V2AuS4 (Imm2)

The starting structure is a calculated one, made by putting other elements into a structure from the Materials Project or the Crystallography Open Database and relaxing it with the learned potential PET-OMat.

How was it computed?
Structure relaxed by r2SCAN in our DFT code. Also run on that structure: the hybrid HSE06 (our DFT code). Relaxed separately: PBEsol (our DFT code) and the machine-learned potential PET-OMAD-S.

Computing times, on virtual CPUs of a shared AMD EPYC server
Method | k-points | One run
r2SCAN (our DFT code) | 12×12×12 | 1.8 min on 4 CPUs
r2SCAN (VASP) | 12×12×12 | not given
PBEsol (our DFT code) | 12×12×12 | 1.7 min on 2 CPUs
r2SCAN-L (VASP) | 12×12×12 | not given
OFR2 (VASP) | 12×12×12 | not given
r2SCAN+rVV10 (our DFT code) | 12×12×12 | 1.9 min on 2 CPUs
HSE06 (our DFT code) | 11×11×11 | 3.4 min on 16 CPUs
PET-OMAD-S | n/a | under 1 s on 1 CPU
PBEsol+DMFT (w2dynamics) | 12×12×12 | not given
One run is the wall time to compute the 7-atom cell from scratch, at fixed geometry with those k-points, plus any analysis of its bands, orbitals and charges, which differs between methods. DMFT's k-points and times are for primitive cells, which can have fewer atoms, and one run covers its bands and all the iterations of its loop.

The formation energy's elemental references include the S8 molecule. HSE06 tends to make a metal's bands too wide and its moments too large, so a GGA is often nearer to measurement. The density of states is a broadened average over interpolated bands, and can be 20% or more from the value at the Fermi level itself.

Where are the atoms?
The crystal is orthorhombic (Imm2). Its primitive cell in POSCAR format:
V2AuS4
1.0
-3.2036 0 0
0 0 -5.5644
1.6018 -7.4546 -2.7822
S V Au
4 2 1
Direct
0.8463 0.1525 0.6927
0.1537 0.8451 0.3073
0.6539 0.3456 0.3077
0.3461 0.6533 0.6923
0.7502 0.5821 0.5004
0.2498 0.0825 0.4996
0 0 0

What does the calculation predict?
Property | r2SCAN | HSE06 | PBEsol | PET-OMAD-S
Formation energy (eV/atom) | −0.901 | n/a | −0.853 | −0.868
Volume per atom (Å³) | 18.98 | n/a | 18.22 | 18.13
Bulk modulus (GPa) | n/a | n/a | n/a | 75
Density of states at E_F (states/eV per atom) | 0.69 | 0.49 | 0.67 | n/a
Highest phonon at Γ (cm⁻¹) | n/a | n/a | 513 | 511

It has no band gap in r2SCAN, and the states at the Fermi level are mainly V d. It has none in HSE06 either. Dynamical mean-field theory (PBEsol+DMFT in w2dynamics; U = 4.9 eV and J = 0.64 eV on V d; a static U of 3 eV on S p) describes the paramagnet at 600 K. Such results depend on U and J, and some true Mott insulators stay metals. The paramagnet is a Fermi liquid. It has a mass enhancement of 1.5 and no large unscreened d moment.

What is known of its stability?
At 0 K, PBEsol finds no imaginary vibration at the zone centre.